Relaxed structures: PbTi2SnO6

In PbTi2SnO6, every Pb atom was replaced by Ca, Sr or Ba. Each began in the structure of PbTi2SnO6, and the atoms and the lattice relaxed within its symmetry.

BaTi2SnO6 (Fm-3m), held on the lattice of PbTi2SnO6, relaxed in PBEsol (VASP):
{"group": "Fm-3m", "cell": {"a": 7.823}, "sites": [["Ba", "4a", 0, 0, 0], ["O", "24d", 0, 0.25, 0.25], ["Sn", "4b", 0, 0, 0.5], ["Ti", "8c", 0.25, 0.25, 0.25]]}
